Relaxed structures: InSbSe3

Sheets with different numbers of (0001) layers were taken from layered InSbSe3, stacked as in the bulk. Each sheet stands free in vacuum, and its atoms and in-plane lattice relaxed.

A sheet of InSbSe3 (R3m), 1 layer, relaxed in PBE+D3(BJ) (Quantum ESPRESSO):
5
Lattice="4.0006 0 0 -2.0003 3.4646 0 0 0 19.5572" pbc="T T F"
Se 2 1.155 6.485
In 0 2.31 7.827
Se 0 0 9.645
Sb 2 1.155 11.52
Se 0 2.31 13.077

A sheet of InSbSe3 (R3m), 2 layers, relaxed in PBE+D3(BJ) (Quantum ESPRESSO):
10
Lattice="4.0084 0 0 -2.0042 3.4714 0 0 0 28.7822" pbc="T T F"
Se 2.004 1.157 6.477
In 0 2.314 7.816
Se 0 0 9.629
Sb 2.004 1.157 11.498
Se 0 2.314 13.049
Se 0 0 15.736
In 2.004 1.157 17.078
Se 0 2.314 18.883
Sb 0 0 20.758
Se 2.004 1.157 22.307
